Relaxed structures: CoNi2Si6

One point defect at a time was put into CoNi2Si6: Co vacancy; Si-on-Co antisite. The perfect cell has 36 atoms. Its lattice was held, and the atoms relaxed.

A neutral Co vacancy in CoNi2Si6 (C2/m), 36-atom cell, relaxed in r2SCAN (VASP):
{"group": "C2/m", "cell": {"a": 10.673, "b": 10.673, "c": 8.461, "beta": 108.38}, "sites": [["Co", "2b", 0, 0.5, 0], ["Co", "4e", 0.25, 0.25, 0], ["Ni", "4i", 0.1649, 0, 0.6709], ["Ni", "4i", 0.1673, 0.5, 0.6613], ["Ni", "8j", 0.083, 0.2466, 0.3314], ["Si", "4h", 0, 0.1244, 0.5], ["Si", "4h", 0, 0.3717, 0.5], ["Si", "8j", 0.0817, 0.1208, 0.8434], ["Si", "8j", 0.0836, 0.3757, 0.8355], ["Si", "8j", 0.1613, 0.1204, 0.1581], ["Si", "8j", 0.1653, 0.3752, 0.1631], ["Si", "8j", 0.25, 0.374, 0.4941]]}

A neutral Co vacancy in CoNi2Si6 (C2/m), 36-atom cell, relaxed in PBEsol (VASP):
{"group": "C2/m", "cell": {"a": 10.695, "b": 10.695, "c": 8.456, "beta": 108.43}, "sites": [["Co", "2b", 0, 0.5, 0], ["Co", "4e", 0.25, 0.25, 0], ["Ni", "4i", 0.1648, 0, 0.6714], ["Ni", "4i", 0.1676, 0.5, 0.6616], ["Ni", "8j", 0.083, 0.2469, 0.3315], ["Si", "4h", 0, 0.1245, 0.5], ["Si", "4h", 0, 0.3721, 0.5], ["Si", "8j", 0.0813, 0.1208, 0.8437], ["Si", "8j", 0.0837, 0.3757, 0.8355], ["Si", "8j", 0.1612, 0.1205, 0.158], ["Si", "8j", 0.1653, 0.3751, 0.1631], ["Si", "8j", 0.2499, 0.1258, 0.5059]]}

A neutral Si-on-Co antisite in CoNi2Si6 (C2/m), 36-atom cell, relaxed in r2SCAN (VASP):
{"group": "C2/m", "cell": {"a": 10.673, "b": 10.673, "c": 8.461, "beta": 108.38}, "sites": [["Co", "2b", 0, 0.5, 0], ["Co", "4e", 0.25, 0.25, 0], ["Ni", "4i", 0.1654, 0.5, 0.6646], ["Ni", "4i", 0.1665, 0, 0.6648], ["Ni", "8j", 0.0842, 0.2517, 0.3365], ["Si", "2a", 0, 0, 0], ["Si", "4h", 0, 0.1256, 0.5], ["Si", "4h", 0, 0.3759, 0.5], ["Si", "8j", 0.0827, 0.3768, 0.8369], ["Si", "8j", 0.0872, 0.1316, 0.8276], ["Si", "8j", 0.1643, 0.3769, 0.1631], ["Si", "8j", 0.1739, 0.1312, 0.1727], ["Si", "8j", 0.2499, 0.3753, 0.4991]]}

A neutral Si-on-Co antisite in CoNi2Si6 (C2/m), 36-atom cell, relaxed in PBEsol (VASP):
{"group": "C2/m", "cell": {"a": 10.695, "b": 10.695, "c": 8.456, "beta": 108.43}, "sites": [["Co", "2b", 0, 0.5, 0], ["Co", "4e", 0.25, 0.25, 0], ["Ni", "4i", 0.1649, 0.5, 0.6644], ["Ni", "4i", 0.1668, 0, 0.6645], ["Ni", "8j", 0.0842, 0.2515, 0.3364], ["Si", "2a", 0, 0, 0], ["Si", "4h", 0, 0.1254, 0.5], ["Si", "4h", 0, 0.3757, 0.5], ["Si", "8j", 0.0825, 0.3767, 0.8368], ["Si", "8j", 0.0876, 0.1316, 0.8276], ["Si", "8j", 0.1642, 0.3769, 0.1632], ["Si", "8j", 0.1743, 0.1311, 0.1727], ["Si", "8j", 0.2497, 0.3753, 0.499]]}
